Relaxed structures: Nb6C5

The amount of B in Nb6C5 was varied, by putting it in place of one C atom (site 1 of 3) in cells of 33 and 11 atoms. In each cell the atoms and the lattice relaxed.

Nb6C5 (C2/m), relaxed in LDA (VASP):
{"group": "C2/m", "cell": {"a": 5.424, "b": 9.373, "c": 5.414, "beta": 109.64}, "sites": [["C", "2d", 0, 0.5, 0.5], ["C", "4g", 0, 0.3353, 0], ["C", "4h", 0, 0.1668, 0.5], ["Nb", "4i", 0.2367, 0.5, 0.263], ["Nb", "8j", 0.2416, 0.3242, 0.7464]]}

B substituting for C (site 1 of 3) in Nb6C5 (C2/m), 6.67% B, relaxed in LDA (VASP):
{"group": "C2/m", "cell": {"a": 10.373, "b": 9.389, "c": 8.87, "beta": 115.26}, "sites": [["B", "2d", 0, 0.5, 0.5], ["C", "4g", 0, 0.165, 0], ["C", "4h", 0, 0.1667, 0.5], ["C", "4i", 0.1666, 0, 0.8333], ["C", "8j", 0.1662, 0.3354, 0.333], ["C", "8j", 0.167, 0.3328, 0.8332], ["Nb", "4i", 0.0003, 0.5, 0.7417], ["Nb", "4i", 0.1664, 0, 0.0696], ["Nb", "4i", 0.1668, 0, 0.5973], ["Nb", "8j", 0.0043, 0.1765, 0.7548], ["Nb", "8j", 0.1642, 0.3221, 0.5794], ["Nb", "8j", 0.1704, 0.3241, 0.0876]]}

B substituting for C (site 1 of 3) in Nb6C5 (C2/m), 20% B, relaxed in LDA (VASP):
{"group": "C2/m", "cell": {"a": 5.436, "b": 9.436, "c": 5.439, "beta": 109.58}, "sites": [["B", "2d", 0, 0.5, 0.5], ["C", "4g", 0, 0.3353, 0], ["C", "4h", 0, 0.167, 0.5], ["Nb", "4i", 0.2416, 0.5, 0.2592], ["Nb", "8j", 0.2429, 0.3216, 0.7486]]}
